Relaxed structures: In7GaAs8

In In7GaAs8, every In atom was replaced by Al or Sb. Each began in the structure of In7GaAs8, and the atoms and the lattice relaxed within its symmetry.

In7GaAs8 (Pm), relaxed in PBE+D4 (CP2K):
{"group": "Pm", "cell": {"a": 7.449, "b": 4.296, "c": 14.261, "beta": 99.99}, "sites": [["As", "1a", 0.0003, 0, 0], ["As", "1a", 0.2339, 0, 0.7427], ["As", "1a", 0.4998, 0, 0.5008], ["As", "1a", 0.7513, 0, 0.2528], ["As", "1b", 0.0033, 0.5, 0.5098], ["As", "1b", 0.25, 0.5, 0.2514], ["As", "1b", 0.499, 0.5, 0.997], ["As", "1b", 0.7635, 0.5, 0.7462], ["Ga", "1b", 0.0623, 0.5, 0.6869], ["In", "1a", 0.0622, 0, 0.1878], ["In", "1a", 0.3085, 0, 0.9324], ["In", "1a", 0.5624, 0, 0.6885], ["In", "1a", 0.816, 0, 0.4421], ["In", "1b", 0.3106, 0.5, 0.4397], ["In", "1b", 0.5626, 0.5, 0.1869], ["In", "1b", 0.814, 0.5, 0.9349]]}

Al7GaAs8 (Pm), relaxed in LDA (VASP):
{"group": "Pm", "cell": {"a": 6.909, "b": 3.99, "c": 13.231, "beta": 100.04}, "sites": [["Al", "1a", 0.0625, 0, 0.1876], ["Al", "1a", 0.3119, 0, 0.9373], ["Al", "1a", 0.5628, 0, 0.6872], ["Al", "1a", 0.8128, 0, 0.438], ["Al", "1b", 0.3125, 0.5, 0.4377], ["Al", "1b", 0.5625, 0.5, 0.1875], ["Al", "1b", 0.8127, 0.5, 0.9373], ["As", "1a", 0.2496, 0, 0.7497], ["As", "1a", 0.4999, 0, 0.4999], ["As", "1a", 0.7501, 0, 0.2502], ["As", "1a", 0.9999, 0, 0.0001], ["As", "1b", 0.0002, 0.5, 0.5005], ["As", "1b", 0.2499, 0.5, 0.2501], ["As", "1b", 0.4998, 0.5, 0.9997], ["As", "1b", 0.7504, 0.5, 0.7498], ["Ga", "1b", 0.0625, 0.5, 0.6875]]}

Al7GaAs8 (Pm), relaxed in PBE+D4 (CP2K):
{"group": "Pm", "cell": {"a": 6.957, "b": 4.017, "c": 13.323, "beta": 100.04}, "sites": [["Al", "1a", 0.0632, 0, 0.1875], ["Al", "1a", 0.3127, 0, 0.9376], ["Al", "1a", 0.5618, 0, 0.6872], ["Al", "1a", 0.8127, 0, 0.4374], ["Al", "1b", 0.3131, 0.5, 0.4376], ["Al", "1b", 0.563, 0.5, 0.1875], ["Al", "1b", 0.8129, 0.5, 0.9377], ["As", "1a", 0.0003, 0, 0], ["As", "1a", 0.2505, 0, 0.7504], ["As", "1a", 0.5004, 0, 0.5], ["As", "1a", 0.7506, 0, 0.2499], ["As", "1b", 0.2506, 0.5, 0.2501], ["As", "1b", 0.5002, 0.5, 0.9999], ["As", "1b", 0.7475, 0.5, 0.7504], ["As", "1b", 0.9999, 0.5, 0.4992], ["Ga", "1b", 0.0607, 0.5, 0.6875]]}

Sb7GaAs8 (Pm), relaxed in PBE+D4 (CP2K):
{"group": "Pm", "cell": {"a": 7.406, "b": 4.024, "c": 13.606, "beta": 103.98}, "sites": [["As", "1a", 0.0148, 0, 0.978], ["As", "1a", 0.2656, 0, 0.7232], ["As", "1a", 0.5181, 0, 0.467], ["As", "1a", 0.7512, 0, 0.2336], ["As", "1b", 0.2829, 0.5, 0.2317], ["As", "1b", 0.5198, 0.5, 0.9747], ["As", "1b", 0.7609, 0.5, 0.7212], ["As", "1b", 0.9911, 0.5, 0.4671], ["Ga", "1b", 0.6757, 0.5, 0.3321], ["Sb", "1a", 0.1731, 0, 0.3387], ["Sb", "1a", 0.429, 0, 0.0904], ["Sb", "1a", 0.6759, 0, 0.8392], ["Sb", "1a", 0.923, 0, 0.587], ["Sb", "1b", 0.1736, 0.5, 0.8384], ["Sb", "1b", 0.4193, 0.5, 0.582], ["Sb", "1b", 0.926, 0.5, 0.0957]]}

Sb7GaAs8 (Pm), held on the lattice of In7GaAs8, relaxed in LDA (VASP):
{"group": "Pm", "cell": {"a": 7.328, "b": 4.235, "c": 14.036, "beta": 100.05}, "sites": [["As", "1a", 0.003, 0, 0.0659], ["As", "1a", 0.3595, 0, 0.6812], ["As", "1a", 0.5408, 0, 0.5499], ["As", "1a", 0.5585, 0, 0.2333], ["As", "1b", 0.1211, 0.5, 0.5173], ["As", "1b", 0.1859, 0.5, 0.2521], ["As", "1b", 0.3445, 0.5, 0.881], ["As", "1b", 0.8201, 0.5, 0.6765], ["Ga", "1b", 0.1775, 0.5, 0.7044], ["Sb", "1a", 0.1298, 0, 0.8985], ["Sb", "1a", 0.7377, 0, 0.7877], ["Sb", "1a", 0.8977, 0, 0.4602], ["Sb", "1a", 0.9494, 0, 0.2634], ["Sb", "1b", 0.4194, 0.5, 0.4274], ["Sb", "1b", 0.4728, 0.5, 0.1104], ["Sb", "1b", 0.7824, 0.5, 0.9908]]}

Sb7GaAs8 (Pm), held on the lattice of In7GaAs8, relaxed in PBE+D4 (CP2K):
{"group": "Pm", "cell": {"a": 7.446, "b": 4.3, "c": 14.26, "beta": 100.04}, "sites": [["As", "1a", 0.0028, 0, 0.0664], ["As", "1a", 0.3621, 0, 0.6797], ["As", "1a", 0.5369, 0, 0.5468], ["As", "1a", 0.5567, 0, 0.2351], ["As", "1b", 0.1255, 0.5, 0.5171], ["As", "1b", 0.1791, 0.5, 0.2519], ["As", "1b", 0.3439, 0.5, 0.8816], ["As", "1b", 0.8234, 0.5, 0.675], ["Ga", "1b", 0.1799, 0.5, 0.7046], ["Sb", "1a", 0.1291, 0, 0.8994], ["Sb", "1a", 0.7391, 0, 0.7846], ["Sb", "1a", 0.9032, 0, 0.4623], ["Sb", "1a", 0.9458, 0, 0.2651], ["Sb", "1b", 0.4184, 0.5, 0.4248], ["Sb", "1b", 0.4724, 0.5, 0.1124], ["Sb", "1b", 0.7816, 0.5, 0.9933]]}
